Monoclinic Mn6Al2GaB6 from first principles

This crystal was modelled from Mn2AlB2 (Cmmm) by replacing 33.3% of the Al by Ga in an ordered pattern.

Method
The geometry is from PBEsol (GPAW, 450 eV cutoff) under symmetry constraints. Single-point runs followed with r2SCAN (VASP). Values from the machine-learned potential SevenNet-l3i5 follow a separate relaxation.

Computing times, on virtual CPUs of a shared Intel Xeon server
Method | k-points | One run
PBEsol (GPAW) | 8×6×6 | 4.9 min on 8 CPUs
r2SCAN (VASP) | 8×6×6 | not given
SevenNet-l3i5 | n/a | 1.4 s on 1 CPU
PBEsol+DMFT (w2dynamics) | 8×6×6 | not given
One run is the wall time to compute the 15-atom cell from scratch, at fixed geometry with those k-points, plus any analysis of its bands, orbitals and charges, which differs between methods. DMFT's k-points and times are for primitive cells, which can have fewer atoms, and one run covers its bands and all the iterations of its loop.

The formation energy's elemental references include antiferromagnetic fcc Mn. The density of states is a broadened average over interpolated bands, and can be 20% or more from the value at the Fermi level itself. The spins were started parallel, and another order may lie lower.

Structure
The crystal is monoclinic (C2/m). Its primitive cell in fractional coordinates:
a, b, c = 4.021, 6.311, 6.372 Å; α, β, γ = 119.68°, 98.39°, 72.86°
B 0.5007 0.7946 0.5898
B 0.8326 0.1285 0.5898
B 0.1667 0.4585 0.5837
B 0.1667 0.8748 0.4163
B 0.5007 0.2048 0.4102
B 0.8326 0.5387 0.4102
Ga 0.1667 0.6667 0
Al 0.4987 0.002 0
Al 0.8346 0.3313 0
Mn 0.6667 0.8132 0.2931
Mn 0.9995 0.1455 0.2906
Mn 0.3338 0.4784 0.2906
Mn 0.3338 0.1878 0.7094
Mn 0.6667 0.5201 0.7069
Mn 0.9995 0.8549 0.7094

Properties
Property | Method and value
Formation energy (eV/atom) | PBEsol gives −0.455, SevenNet-l3i5 gives −0.472
Spin moment per atom (μB) | PBEsol gives 0.14, r2SCAN gives 0.19
Volume per atom (Å³) | PBEsol gives 8.95, SevenNet-l3i5 gives 9.16
Bulk modulus (GPa) | SevenNet-l3i5 gives 235
Density of states within 0.4 eV of E_F (states/eV per atom) | PBEsol gives 0.61, r2SCAN gives 0.42

It has no band gap in PBEsol, and the states at the Fermi level are mainly Mn d. Dynamical mean-field theory (PBEsol+DMFT in w2dynamics; U = 6 eV and J = 0.76 eV on Mn d) describes the paramagnet at 600 K. Such results depend on U and J. The paramagnet is a Fermi liquid. It has a mass enhancement of 1.6 and no large unscreened d moment.

Stability
At 0 K, SevenNet-l3i5 finds no imaginary vibration in a supercell of 30 atoms.